Relaxed structures: CrFe4Ir

One point defect at a time was put into CrFe4Ir: Cr vacancy; Ir vacancy; O interstitial. The perfect cell has 24 atoms. Its lattice was held, and the atoms relaxed.

CrFe4Ir (F-43m), spin-polarized, relaxed in PBEsol (doubtful):
{"group": "F-43m", "cell": {"a": 6.498}, "sites": [["Cr", "4a", 0, 0, 0], ["Fe", "16e", 0.1246, 0.1246, 0.6246], ["Ir", "4c", 0.25, 0.25, 0.25]]}

A neutral Cr vacancy in CrFe4Ir (F-43m), 24-atom cell, spin-polarized, relaxed in PBEsol (doubtful):
{"group": "P-43m", "cell": {"a": 6.498}, "sites": [["Cr", "3c", 0, 0.5, 0.5], ["Fe", "4e", 0.3749, 0.3749, 0.6251], ["Fe", "12i", 0.1248, 0.1248, 0.6253], ["Ir", "4e", 0.2506, 0.2506, 0.2506]]}

A neutral Ir vacancy in CrFe4Ir (F-43m), 24-atom cell, spin-polarized, relaxed in PBEsol (doubtful):
{"group": "P-43m", "cell": {"a": 6.498}, "sites": [["Cr", "4e", 0.2509, 0.2509, 0.7491], ["Fe", "4e", 0.374, 0.374, 0.374], ["Fe", "12i", 0.1252, 0.1252, 0.3737], ["Ir", "3c", 0, 0.5, 0.5]]}
